Relaxed structures: GaAl2N2As

In GaAl2N2As, every Ga atom was replaced by B or In. Each began in the structure of GaAl2N2As, and the atoms and the lattice relaxed within its symmetry.

GaAl2N2As (I-4m2), relaxed in rev-vdW-DF2 (CP2K):
{"group": "I-4m2", "cell": {"a": 3.435, "c": 14.805}, "sites": [["Al", "4e", 0, 0, 0.1394], ["As", "2c", 0, 0.5, 0.25], ["Ga", "2b", 0, 0, 0.5], ["N", "4f", 0, 0.5, 0.5734]]}

BAl2N2As (I-4m2), unstable to distortion according to a learned potential, relaxed in rev-vdW-DF2 (CP2K):
{"group": "I-4m2", "cell": {"a": 2.81, "c": 18.71}, "sites": [["Al", "4e", 0, 0, 0.1126], ["As", "2c", 0, 0.5, 0.25], ["B", "2b", 0, 0, 0.5], ["N", "4f", 0, 0.5, 0.5461]]}

InAl2N2As (I-4m2), relaxed in rev-vdW-DF2 (CP2K):
{"group": "I-4m2", "cell": {"a": 3.533, "c": 15.482}, "sites": [["Al", "4e", 0, 0, 0.1458], ["As", "2c", 0, 0.5, 0.25], ["In", "2b", 0, 0, 0.5], ["N", "4f", 0, 0.5, 0.5857]]}

InAl2N2As (I-4m2), held on the lattice of GaAl2N2As, relaxed in LDA (Quantum ESPRESSO):
{"group": "I-4m2", "cell": {"a": 3.374, "c": 14.543}, "sites": [["Al", "4e", 0, 0, 0.1441], ["As", "2c", 0, 0.5, 0.25], ["In", "2b", 0, 0, 0.5], ["N", "4f", 0, 0.5, 0.5849]]}

InAl2N2As (I-4m2), held on the lattice of GaAl2N2As, relaxed in rev-vdW-DF2 (CP2K):
{"group": "I-4m2", "cell": {"a": 3.435, "c": 14.805}, "sites": [["Al", "4e", 0, 0, 0.1452], ["As", "2c", 0, 0.5, 0.25], ["In", "2b", 0, 0, 0.5], ["N", "4f", 0, 0.5, 0.5864]]}
